Relaxed structures: BaSrCo2O6

The crystal structure of BaSrCo2O6 was changed from P4/mmm to P-6m2 or P4/m. The composition was held, and the atoms and the lattice relaxed within each structure's symmetry.

BaSrCo2O6 (P4/mmm), started as P4/mmm, spin-polarized, unstable to distortion according to a learned potential, relaxed in PBEsol (GPAW):
{"group": "P4/mmm", "cell": {"a": 5.439, "c": 3.822}, "sites": [["Ba", "1d", 0.5, 0.5, 0.5], ["Co", "2f", 0, 0.5, 0], ["O", "2e", 0, 0.5, 0.5], ["O", "4j", 0.2439, 0.2439, 0], ["Sr", "1b", 0, 0, 0.5]]}

BaSrCo2O6 (P-6m2), spin-polarized, relaxed in r2SCAN (VASP):
{"group": "P-6m2", "cell": {"a": 5.539, "c": 4.685}, "sites": [["Ba", "1e", "2/3", "1/3", 0], ["Co", "2h", "1/3", "2/3", 0.2451], ["O", "3j", 0.18, 0.3601, 0], ["O", "3k", 0.0332, 0.5166, 0.5], ["Sr", "1b", 0, 0, 0.5]]}

BaSrCo2O6 (P-6m2), spin-polarized, relaxed in PBEsol (GPAW):
{"group": "P-6m2", "cell": {"a": 5.496, "c": 4.701}, "sites": [["Ba", "1e", "2/3", "1/3", 0], ["Co", "2h", "1/3", "2/3", 0.2487], ["O", "3j", 0.1799, 0.3598, 0], ["O", "3k", 0.0289, 0.5145, 0.5], ["Sr", "1b", 0, 0, 0.5]]}
